Crystal record: AgZnN (F-43m)

AgZnN was built from LiZnN (F-43m) by replacing Li by Ag.

VASP relaxed the cell in r2SCAN, with PBE PAW potentials (N, Zn, Ag), a 520 eV cutoff, Gaussian smearing of 0.1 eV. A copy was also relaxed with PBEsol (Quantum ESPRESSO), the machine-learned potential MACE-MPA-0 and WC (GPAW).

Computing times, on virtual CPUs of a shared Intel Xeon server
Method | k-points | One run
r2SCAN (VASP) | 13×13×13 | not given
PBEsol (Quantum ESPRESSO) | 13×13×13 | 1.9 min on 1 CPU
WC (GPAW) | 13×13×13 | not given
r2SCAN+rVV10 (VASP) | 13×13×13 | not given
MACE-MPA-0 | n/a | under 1 s on 1 CPU
One run is the wall time to compute the 3-atom cell from scratch, at fixed geometry with those k-points, plus any analysis of its bands, orbitals and charges, which differs between methods.

A machine-learned potential finds that this structure, once disturbed, distorts and gains at least 416 meV per atom. The Fermi velocity is from interpolated bands, which at times puts it 10 to 20% too low. The density of states is a broadened average over interpolated bands, and can be 20% or more from the value at the Fermi level itself.

The crystal is cubic (F-43m). Its primitive cell in extended XYZ format, in Å:
3
Lattice="0 2.7177 2.7177 2.7177 0 2.7177 2.7177 2.7177 0" pbc="T T T"
Ag 1.359 1.359 1.359
N 0 0 0
Zn 4.077 4.077 4.077

Formation energy (eV/atom): r2SCAN gives 0.723, PBEsol gives 0.730, MACE-MPA-0 gives 0.733, WC gives 0.760
Volume per atom (Å³): r2SCAN gives 13.38, PBEsol gives 13.08, MACE-MPA-0 gives 13.76, WC gives 13.14
Density of states at E_F (states/eV per atom): r2SCAN gives 0.16, PBEsol gives 0.23, WC gives 0.23
Highest phonon at Γ (cm⁻¹): PBEsol gives 141, MACE-MPA-0 gives 146
Mean Fermi velocity (10⁵ m/s): r2SCAN gives 2.6, PBEsol gives 3.0, WC gives 3.0

It has no band gap in r2SCAN, and the states at the Fermi level are mainly N p and Ag d.

At 0 K, PBEsol finds it unstable, with imaginary vibration at the zone centre (down to 212i cm⁻¹). In r2SCAN it is unstable against its elements.